Crystal record: EuAg8P4 (I4/m)

The starting structure is that of BaCu8P4 (I4/m), with Ba replaced by Eu, and Cu replaced by Ag.

Method
VASP relaxed the atoms and the lattice in PBE+U, with PBE PAW potentials (P, Ag, Eu), a 520 eV cutoff, Gaussian smearing of 0.1 eV, U = 6 eV on Eu f and 7×7×7 k-points along the computed cell's own vectors. The spins are collinear and spin–orbit coupling is left out, so no moment has an orbital part. An atom's moment is the part within a sphere round it, so the atoms' moments needn't add up to the cell's. In a test, a search of spin orders like the one below ended with antiparallel spins for three in four known antiferromagnets, and with parallel ones for seven in eight ferromagnets.

Computing times, on virtual CPUs of a shared server
Method | k-points | Work | Runs | Total CPU time
PBE+U (VASP) | 7×7×7 | 1 cell of 13 atoms, relaxed | 10 | 29 h
A total includes any relaxation, mostly from another method's geometry, and further runs for band edges, spin states, other properties or references, whose cells and meshes can differ.

A machine-learned potential finds that the relaxed structure, once disturbed, distorts and gains about 65 meV per atom or more. The atoms moved far, or the cell changed much in shape, as it relaxed. So its bonds may not be those of the starting structure. The PBE+U formation energy is against the pure elements, each relaxed by the same method, and has no fitted corrections. In a test on known compounds, such values lay typically 0.05 eV per atom from measured enthalpies, and over 0.18 in one case of ten. It doesn't show whether the crystal is stable against other compounds.

Structure
The crystal is tetragonal, I4/m (No. 87), with a = 10.860 Å, c = 4.353 Å. These and the sites are of the conventional cell, and the computed one has 13 atoms.

Element | Site | Position | Spin moment in PBE+U (μB)
P | 8h | 0.2745, 0.4385, 0 | −0.01
Ag | 8h | 0.2682, 0.1770, 0 | 0.00
Ag | 8h | 0.0535, 0.3695, 0 | 0.00
Eu | 2a | 0, 0, 0 | 6.73

Results
Property | Method and value
Net spin moment of the 13-atom cell | PBE+U gives 6.99 μB
Formation energy | PBE+U gives 0.006 eV/atom
Volume | PBE+U gives 19.74 Å³ per atom

In PBE+U the state given has parallel spins, and no gap or one of under 0.1 eV. Its spins started with sizes of 7 μB on Eu. The crystal was first relaxed from a start with parallel spins, and two other patterns of signs were then tried at that geometry. The first state is the one given. The nearest other had antiparallel spins that cancel, and lay within 1 meV per atom of Eu of it, above or below. So small a difference leaves the true order open. The relaxation kept the symmetry of the atoms and their starting spins. Any distortions of under 0.02 Å were then averaged out.